Monoclinic LuTaCl8 from first principles

The starting structure is that of HfCl4 (P2/c), with Hf replaced by equal parts of Lu and Ta in one ordered arrangement.

How was it computed?
VASP relaxed the cell in PBE+D3(BJ), with PBE PAW potentials (Cl, Lu_3, Ta_pv), a 450 eV cutoff, Gaussian smearing of 0.02 eV.

Computing times, on virtual CPUs of a shared server
Method | k-points | One run
PBE+D3(BJ) (VASP) | 4×4×4 | 4.4 min on 1 CPU
One run is the wall time to compute the 10-atom cell from scratch, at fixed geometry with those k-points, plus any analysis of its bands, orbitals and charges, which differs between methods.

Where are the atoms?
The crystal is monoclinic (P2). Its primitive cell in extended XYZ format, in Å:
10
Lattice="6.1889 0 0.1613 0 7.3502 0 -1.848 0 5.944" pbc="T T T"
Cl 1.252 4.371 1.653
Cl 3.089 4.371 4.452
Cl 4.392 6.457 1.453
Cl -0.051 6.457 4.653
Cl 3.053 1.017 4.496
Cl 1.288 1.017 1.609
Cl 4.149 2.784 1.758
Cl 0.191 2.784 4.348
Lu -0.924 4.984 2.972
Ta 2.17 2.508 3.053

Lu has 6 Cl at 2.40 to 2.82 Å; Ta has 6 Cl at 2.25 to 2.51 Å.

What does the calculation predict?
Property | PBE+D3(BJ)
Band gap (eV) | 1.91
Formation energy (eV/atom) | −1.758
Volume per atom (Å³) | 27.26

In PBE+D3(BJ) the gap is indirect; the valence edge is mainly Cl p; the conduction edge is mainly Ta d. mBJ in the program VASP has no result, as it failed a test of convergence.